SrPr2MnO5 (I4/mcm)

The starting structure is that of BaNd2ZnO5 (I4/mcm), with Nd replaced by Pr, Zn replaced by Mn, and Ba replaced by Sr.

VASP relaxed the atoms and the lattice in PBE+U, with PBE PAW potentials (O, Mn_pv, Sr_sv, Pr_3), a 520 eV cutoff, Gaussian smearing of 0.05 eV, U = 3.9 eV on Mn d and 5×5×5 k-points along the computed cell's own vectors. r2SCAN was run once at that geometry, with no U, from the same starting spins. The spins are collinear and spin–orbit coupling is left out, so no moment has an orbital part. An atom's moment is the part within a sphere round it, so the atoms' moments needn't add up to the cell's. In a test, such moments on V to Ni lay typically 0.2 to 0.4 μB from measured ordered moments. In a test, a search of spin orders like the one below ended with antiparallel spins for three in four known antiferromagnets, and with parallel ones for seven in eight ferromagnets.

Computing times, on virtual CPUs of a shared server
Method | k-points | Work | Runs | Total CPU time
PBE+U (VASP) | 5×5×5 | 1 cell of 18 atoms, relaxed | 5 | 96 min
r2SCAN (VASP) | 5×5×5 | 1 cell of 18 atoms, fixed geometry | 1 | 39 min
A total includes any relaxation, mostly from another method's geometry, and further runs for band edges, spin states, other properties or references, whose cells and meshes can differ.

The 4f electrons of Pr are frozen in the core, as in Pr³⁺, so no computed moment includes theirs. By Hund's rules the free ion has 3.2 μB, from spin and orbit together, and a crystal's field can lower that. The PBE+U formation energy is against the pure elements, each relaxed by the same method but with no U on Mn. It includes the fitted corrections of Wang et al. (2021) that the Materials Project uses: −0.687 eV for each O and −1.668 eV for each Mn. In a test on known compounds, such values lay typically 0.05 eV per atom from measured enthalpies, and over 0.18 in one case of ten. It doesn't show whether the crystal is stable against other compounds.

The crystal is tetragonal (I4/mcm). Its 18-atom cell in extended XYZ format, in Å:
18
Lattice="-3.412 3.412 5.891 3.412 -3.412 5.891 3.412 3.412 -5.891" pbc="T T T"
O 1.031 4.443 1.559
O 1.031 4.443 -1.559
O 2.381 -1.031 4.332
O 1.031 2.381 4.332
O 2.381 1.031 -1.559
O 2.381 1.031 1.559
O 1.031 2.381 7.45
O 2.381 -1.031 7.45
O 0 0 5.891
O 0 0 0
Mn 0 3.412 2.946
Mn 3.412 0 2.946
Sr 0 0 2.946
Sr 0 0 8.836
Pr 1.179 2.233 0
Pr 4.591 1.179 0
Pr -1.179 2.233 5.891
Pr 2.233 1.179 5.891

Spin moments in μB, without the 4f electrons of Pr, in the same order of atoms:
PBE+U: 0.03 −0.03 −0.03 0.03 0.03 −0.03 −0.03 0.03 0.00 0.00 4.44 −4.44 0.00 0.00 0.00 0.00 0.00 0.00
r2SCAN: 0.06 −0.06 −0.06 0.06 0.06 −0.06 −0.06 0.06 0.00 0.00 4.29 −4.29 0.00 0.00 0.00 0.00 0.00 0.00

Net spin moment of the 18-atom cell, without the 4f electrons of Pr: PBE+U gives 0.00 μB, r2SCAN gives 0.00 μB
Formation energy: PBE+U gives −3.117 eV/atom
Volume: PBE+U gives 15.24 Å³ per atom

In PBE+U the state given has antiparallel spins that cancel, and a gap at the computed k-points. Its spins started with sizes of 5 μB on Mn. The crystal was first relaxed from a start with parallel spins, and one other pattern of signs was then tried at that geometry. That lay 14 meV per atom of Mn below the first state, so it was relaxed in its turn and is the one given. The first had parallel spins, with a net moment of 10.00 μB for this cell. An order that wasn't tried may lie lower. The relaxation kept the symmetry of the atoms and their starting spins. Any distortions of under 0.02 Å were then averaged out.